Relaxed structures: CdZn2S3

In CdZn2S3, every S atom was replaced by Se or Te. Each began in the structure of CdZn2S3, and the atoms and the lattice relaxed within its symmetry.

CdZn2S3 (P31m), relaxed in r2SCAN (our DFT code):
{"group": "P31m", "cell": {"a": 6.787, "c": 6.437}, "sites": [["Cd", "2b", "1/3", "2/3", 0.0038], ["S", "1a", 0, 0, 0.366], ["S", "2b", "1/3", "2/3", 0.3972], ["S", "3c", 0, 0.3131, 0.8614], ["Zn", "1a", 0, 0, 0.0006], ["Zn", "3c", 0, 0.3269, 0.4991]]}

CdZn2S3 (P31m), relaxed in PBEsol (our DFT code):
{"group": "P31m", "cell": {"a": 6.736, "c": 6.391}, "sites": [["Cd", "2b", "1/3", "2/3", 0.004], ["S", "1a", 0, 0, 0.3665], ["S", "2b", "1/3", "2/3", 0.3966], ["S", "3c", 0, 0.3137, 0.8616], ["Zn", "1a", 0, 0, 0.0013], ["Zn", "3c", 0, 0.3271, 0.4987]]}

CdZn2S3 (P31m), relaxed in r2SCAN+D3(BJ) (our DFT code):
{"group": "P31m", "cell": {"a": 6.749, "c": 6.408}, "sites": [["Cd", "2b", "1/3", "2/3", 0.0043], ["S", "1a", 0, 0, 0.3658], ["S", "2b", "1/3", "2/3", 0.3973], ["S", "3c", 0, 0.3131, 0.861], ["Zn", "1a", 0, 0, 0.0011], ["Zn", "3c", 0, 0.3268, 0.4989]]}

CdZn2S3 (P31m), relaxed in LDA (CP2K):
{"group": "P31m", "cell": {"a": 6.68, "c": 6.356}, "sites": [["Cd", "2b", "1/3", "2/3", 0.0045], ["S", "1a", 0, 0, 0.3664], ["S", "2b", "1/3", "2/3", 0.3979], ["S", "3c", 0, 0.3122, 0.8602], ["Zn", "1a", 0, 0, 0.003], ["Zn", "3c", 0, 0.3268, 0.4985]]}

CdZn2Se3 (P31m), relaxed in r2SCAN (our DFT code):
{"group": "P31m", "cell": {"a": 7.114, "c": 6.755}, "sites": [["Cd", "2b", "1/3", "2/3", 0.004], ["Se", "1a", 0, 0, 0.3666], ["Se", "2b", "1/3", "2/3", 0.3954], ["Se", "3c", 0, 0.3147, 0.8623], ["Zn", "1a", 0, 0, 0.0007], ["Zn", "3c", 0, 0.3273, 0.499]]}

CdZn2Se3 (P31m), relaxed in PBEsol (our DFT code):
{"group": "P31m", "cell": {"a": 7.066, "c": 6.71}, "sites": [["Cd", "2b", "1/3", "2/3", 0.0041], ["Se", "1a", 0, 0, 0.3671], ["Se", "2b", "1/3", "2/3", 0.395], ["Se", "3c", 0, 0.3152, 0.8626], ["Zn", "1a", 0, 0, 0.0013], ["Zn", "3c", 0, 0.3275, 0.4986]]}

CdZn2Se3 (P31m), relaxed in r2SCAN+D3(BJ) (our DFT code):
{"group": "P31m", "cell": {"a": 7.072, "c": 6.722}, "sites": [["Cd", "2b", "1/3", "2/3", 0.0045], ["Se", "1a", 0, 0, 0.3664], ["Se", "2b", "1/3", "2/3", 0.3956], ["Se", "3c", 0, 0.3147, 0.862], ["Zn", "1a", 0, 0, 0.0011], ["Zn", "3c", 0, 0.3272, 0.4988]]}

CdZn2Te3 (P31m), relaxed in PBEsol (our DFT code):
{"group": "P31m", "cell": {"a": 7.578, "c": 7.211}, "sites": [["Cd", "2b", "1/3", "2/3", 0.0042], ["Te", "1a", 0, 0, 0.3677], ["Te", "2b", "1/3", "2/3", 0.392], ["Te", "3c", 0, 0.3174, 0.864], ["Zn", "1a", 0, 0, 0.0016], ["Zn", "3c", 0, 0.3281, 0.4988]]}

CdZn2Te3 (P31m), relaxed in r2SCAN+D3(BJ) (our DFT code):
{"group": "P31m", "cell": {"a": 7.596, "c": 7.237}, "sites": [["Cd", "2b", "1/3", "2/3", 0.0047], ["Te", "1a", 0, 0, 0.367], ["Te", "2b", "1/3", "2/3", 0.3924], ["Te", "3c", 0, 0.317, 0.8635], ["Zn", "1a", 0, 0, 0.0014], ["Zn", "3c", 0, 0.3278, 0.499]]}

CdZn2Te3 (P31m), relaxed in LDA (CP2K):
{"group": "P31m", "cell": {"a": 7.527, "c": 7.167}, "sites": [["Cd", "2b", "1/3", "2/3", 0.0044], ["Te", "1a", 0, 0, 0.3677], ["Te", "2b", "1/3", "2/3", 0.3924], ["Te", "3c", 0, 0.3168, 0.8635], ["Zn", "1a", 0, 0, 0.0025], ["Zn", "3c", 0, 0.3282, 0.4985]]}

CdZn2Se3 (P31m), held on the lattice of CdZn2S3, relaxed in r2SCAN (our DFT code):
{"group": "P31m", "cell": {"a": 6.787, "c": 6.437}, "sites": [["Cd", "2b", "1/3", "2/3", 0.0074], ["Se", "1a", 0, 0, 0.3661], ["Se", "2b", "1/3", "2/3", 0.3986], ["Se", "3c", 0, 0.3144, 0.8603], ["Zn", "1a", 0, 0, 0.0031], ["Zn", "3c", 0, 0.3266, 0.496]]}

CdZn2Se3 (P31m), held on the lattice of CdZn2S3, relaxed in PBEsol (our DFT code):
{"group": "P31m", "cell": {"a": 6.736, "c": 6.391}, "sites": [["Cd", "2b", "1/3", "2/3", 0.0078], ["Se", "1a", 0, 0, 0.3664], ["Se", "2b", "1/3", "2/3", 0.3985], ["Se", "3c", 0, 0.3149, 0.8603], ["Zn", "1a", 0, 0, 0.0035], ["Zn", "3c", 0, 0.3267, 0.4955]]}

CdZn2Se3 (P31m), held on the lattice of CdZn2S3, relaxed in r2SCAN+D3(BJ) (our DFT code):
{"group": "P31m", "cell": {"a": 6.749, "c": 6.408}, "sites": [["Cd", "2b", "1/3", "2/3", 0.0081], ["Se", "1a", 0, 0, 0.3658], ["Se", "2b", "1/3", "2/3", 0.3989], ["Se", "3c", 0, 0.3144, 0.8599], ["Zn", "1a", 0, 0, 0.0032], ["Zn", "3c", 0, 0.3265, 0.4958]]}
